Relaxed structures: LiAuP2

Films of LiAuP2 with (010) faces were cut to different thicknesses. Each has the bulk's composition, and bare surfaces. Indices refer to the conventional cell of the ordered crystal (C2/m). The in-plane lattice was held at the bulk's, and all atoms relaxed.

The (010) surface of LiAuP2 (C2/m), 4.8 Å film, relaxed in r2SCAN:
12
Lattice="8.4748 0.0374 0 -1.1231 5.5477 0 0 0 16.2177" pbc="T T F"
Li 3.676 2.793 6.479
Au 4.237 0.019 6.705
P 2.003 0.675 6.955
P 5.349 4.91 6.955
Li 0 0 8.109
P 1.766 2.566 8.109
Au -0.562 2.774 8.109
P 5.586 3.019 8.109
P 2.003 0.675 9.263
P 5.349 4.91 9.263
Au 4.237 0.019 9.512
Li 3.676 2.793 9.738

The (010) surface of LiAuP2 (C2/m), 4.8 Å film, relaxed in PBEsol:
12
Lattice="8.456 0.0014 0 -1.1435 5.4121 0 0 0 16.2177" pbc="T T F"
Li 3.656 2.707 6.452
Au 4.228 0.001 6.726
P 1.993 0.64 6.953
P 5.319 4.773 6.953
Li 0 0 8.109
P 1.758 2.544 8.109
Au -0.572 2.706 8.109
P 5.554 2.87 8.109
P 1.993 0.64 9.264
P 5.319 4.773 9.264
Au 4.228 0.001 9.491
Li 3.656 2.707 9.766

The (010) surface of LiAuP2 (C2/m), 8.0 Å film, relaxed in r2SCAN:
20
Lattice="8.4748 0.0374 0 -1.1231 5.5477 0 0 0 19.4353" pbc="T T F"
Li 3.676 2.793 6.025
P 2.141 0.917 6.198
P 5.21 4.668 6.198
Au 4.237 0.019 6.585
Li 0 0 7.055
P 1.596 1.957 7.98
P 5.755 3.628 7.98
Au -0.562 2.774 8.114
Au 4.237 0.019 9.718
P 2.043 0.741 9.718
Li 3.676 2.793 9.718
P 5.309 4.844 9.718
Au -0.562 2.774 11.321
P 1.596 1.957 11.455
P 5.755 3.628 11.455
Li 0 0 12.38
Au 4.237 0.019 12.85
P 2.141 0.917 13.237
P 5.21 4.668 13.237
Li 3.676 2.793 13.411

The (010) surface of LiAuP2 (C2/m), 8.0 Å film, relaxed in PBEsol:
20
Lattice="8.456 0.0014 0 -1.1435 5.4121 0 0 0 19.4353" pbc="T T F"
P 2.124 0.831 6.231
Li 3.656 2.707 6.164
P 5.188 4.582 6.231
Au 4.228 0.001 6.688
Li 0 0 7.213
P 1.592 1.928 7.991
P 5.72 3.485 7.991
Au -0.572 2.706 8.156
Au 4.228 0.001 9.718
P 2.023 0.683 9.718
Li 3.656 2.707 9.718
P 5.29 4.73 9.718
Au -0.572 2.706 11.279
P 1.592 1.928 11.444
P 5.72 3.485 11.444
Li 0 0 12.222
Au 4.228 0.001 12.748
P 2.124 0.831 13.204
P 5.188 4.582 13.204
Li 3.656 2.707 13.271

The (010) surface of LiAuP2 (C2/m), 11.3 Å film, relaxed in r2SCAN:
28
Lattice="8.4748 0.0374 0 -1.1231 5.5477 0 0 0 22.653" pbc="T T F"
Li 3.676 2.793 6.076
P 2.138 0.904 6.214
P 5.214 4.681 6.214
Au 4.237 0.019 6.588
Li 0 0 7.089
P 1.626 1.983 7.983
P 5.726 3.602 7.983
Au -0.562 2.774 8.109
Au 4.237 0.019 9.732
P 2.005 0.699 9.717
Li 3.676 2.793 9.659
P 5.347 4.886 9.717
Li 0 0 11.326
P 1.714 2.206 11.326
Au -0.562 2.774 11.326
P 5.637 3.379 11.326
Au 4.237 0.019 12.921
P 2.005 0.699 12.936
P 5.347 4.886 12.936
Li 3.676 2.793 12.994
Au -0.562 2.774 14.544
P 1.626 1.983 14.67
P 5.726 3.602 14.67
Li 0 0 15.564
Au 4.237 0.019 16.065
P 2.138 0.904 16.439
P 5.214 4.681 16.439
Li 3.676 2.793 16.577

The (010) surface of LiAuP2 (C2/m), 11.3 Å film, relaxed in PBEsol:
28
Lattice="8.456 0.0014 0 -1.1435 5.4121 0 0 0 22.653" pbc="T T F"
Li 3.656 2.707 6.095
P 2.115 0.809 6.304
P 5.198 4.605 6.304
Au 4.228 0.001 6.789
Li 0 0 7.381
P 1.626 1.968 8.031
P 5.687 3.445 8.031
Au -0.572 2.706 8.219
Li 3.656 2.707 9.646
Au 4.228 0.001 9.807
P 1.993 0.669 9.757
P 5.32 4.745 9.757
Li 0 0 11.326
P 1.71 2.216 11.326
Au -0.572 2.706 11.326
P 5.602 3.197 11.326
Au 4.228 0.001 12.846
P 1.993 0.669 12.896
P 5.32 4.745 12.896
Li 3.656 2.707 13.007
Au -0.572 2.706 14.434
P 1.626 1.968 14.622
P 5.687 3.445 14.622
Li 0 0 15.272
Au 4.228 0.001 15.864
P 2.115 0.809 16.349
P 5.198 4.605 16.349
Li 3.656 2.707 16.558

The (010) surface of LiAuP2 (C2/m), 14.5 Å film, relaxed in r2SCAN:
36
Lattice="8.4748 0.0374 0 -1.1231 5.5477 0 0 0 25.8707" pbc="T T F"
P 2.136 0.896 6.174
Li 3.676 2.793 6.165
P 5.215 4.689 6.174
Au 4.237 0.019 6.54
Li 0 0 7.047
P 1.618 1.968 7.951
P 5.734 3.617 7.951
Au -0.562 2.774 8.08
Au 4.237 0.019 9.684
P 2.003 0.681 9.679
Li 3.676 2.793 9.655
P 5.349 4.904 9.679
Li 0 0 11.272
P 1.71 2.166 11.309
Au -0.562 2.774 11.297
P 5.642 3.419 11.309
Au 4.237 0.019 12.935
P 1.968 0.661 12.935
Li 3.676 2.793 12.935
P 5.384 4.924 12.935
Li 0 0 14.599
P 1.71 2.166 14.562
Au -0.562 2.774 14.574
P 5.642 3.419 14.562
Au 4.237 0.019 16.187
P 2.003 0.681 16.191
Li 3.676 2.793 16.216
P 5.349 4.904 16.191
Au -0.562 2.774 17.791
P 1.618 1.968 17.92
P 5.734 3.617 17.92
Li 0 0 18.824
Au 4.237 0.019 19.331
P 2.136 0.896 19.696
Li 3.676 2.793 19.706
P 5.215 4.689 19.696

The (010) surface of LiAuP2 (C2/m), 14.5 Å film, relaxed in PBEsol:
36
Lattice="8.456 0.0014 0 -1.1435 5.4121 0 0 0 25.8707" pbc="T T F"
Li 3.656 2.707 6.096
P 2.119 0.816 6.287
P 5.193 4.597 6.287
Au 4.228 0.001 6.748
Li 0 0 7.341
P 1.619 1.963 8.025
P 5.693 3.45 8.025
Au -0.572 2.706 8.213
P 1.993 0.642 9.726
Li 3.656 2.707 9.662
P 5.319 4.772 9.726
Au 4.228 0.001 9.769
Li 0 0 11.298
P 1.698 2.139 11.338
Au -0.572 2.706 11.343
P 5.614 3.275 11.338
Au 4.228 0.001 12.935
P 1.959 0.605 12.935
Li 3.656 2.707 12.935
P 5.353 4.809 12.935
P 1.698 2.139 14.532
Au -0.572 2.706 14.527
P 5.614 3.275 14.532
Li 0 0 14.572
Au 4.228 0.001 16.101
P 1.993 0.642 16.144
P 5.319 4.772 16.144
Li 3.656 2.707 16.208
Au -0.572 2.706 17.658
P 1.619 1.963 17.845
P 5.693 3.45 17.845
Li 0 0 18.53
Au 4.228 0.001 19.123
P 2.119 0.816 19.584
P 5.193 4.597 19.584
Li 3.656 2.707 19.775
